Crystal record: Hf5Pt3Si8 (Pm)

Hf5Pt3Si8 was modelled from Ti5Pt3Si8 (Pm; itself made from TiSi by substitution) by replacing Ti by Hf.

How was it computed?
VASP relaxed the cell in r2SCAN, with PBE PAW potentials (Si, Hf_pv, Pt), a 450 eV cutoff, Gaussian smearing of 0.1 eV. A copy was also relaxed with PBEsol (VASP) and the machine-learned potential PET-OMAD-S.

Computing times, on virtual CPUs of a shared Intel Xeon server
Method | k-points | One run
r2SCAN (VASP) | 5×8×3 | 4.2 min on 4 CPUs
PBEsol (VASP) | 5×8×3 | 2.2 min on 6 CPUs
LAK (VASP) | 5×8×3 | 8.2 min on 2 CPUs
PET-OMAD-S | n/a | under 1 s on 1 CPU
One run is the wall time to compute the 16-atom cell from scratch, at fixed geometry with those k-points, plus any analysis of its bands, orbitals and charges, which differs between methods.

The density of states is a broadened average over interpolated bands, and can be 20% or more from the value at the Fermi level itself.

Where are the atoms?
The crystal is monoclinic (Pm). Its primitive cell in fractional coordinates:
a, b, c = 6.442, 3.85, 10.528 Å; α, β, γ = 90°, 90.51°, 90°
Si 0.704 0 0.385
Si 0.4156 0.5 0.0745
Si 0.8832 0.5 0.1951
Si 0.1191 0 0.3206
Si 0.4865 0 0.9357
Si 0.499 0.5 0.5987
Si 0.8954 0.5 0.6603
Si 0.9878 0 0.8055
Hf 0.424 0.5 0.337
Hf 0.112 0 0.0636
Hf 0.267 0.5 0.8218
Hf 0.7871 0.5 0.9344
Hf 0.2111 0 0.5731
Pt 0.6516 0 0.1436
Pt 0.935 0.5 0.4232
Pt 0.6215 0 0.7279

What does the calculation predict?
Formation energy (eV/atom): r2SCAN gives −0.637, PBEsol gives −0.702, PET-OMAD-S gives −0.700
Volume per atom (Å³): r2SCAN gives 16.32, PBEsol gives 15.98, PET-OMAD-S gives 15.85
Bulk modulus (GPa): PET-OMAD-S gives 147
Density of states within 0.4 eV of E_F (states/eV per atom): r2SCAN gives 0.34, PBEsol gives 0.37

It has no band gap in r2SCAN.

What is known of its stability?
At 0 K, PET-OMAD-S finds no imaginary vibration in a supercell of 64 atoms.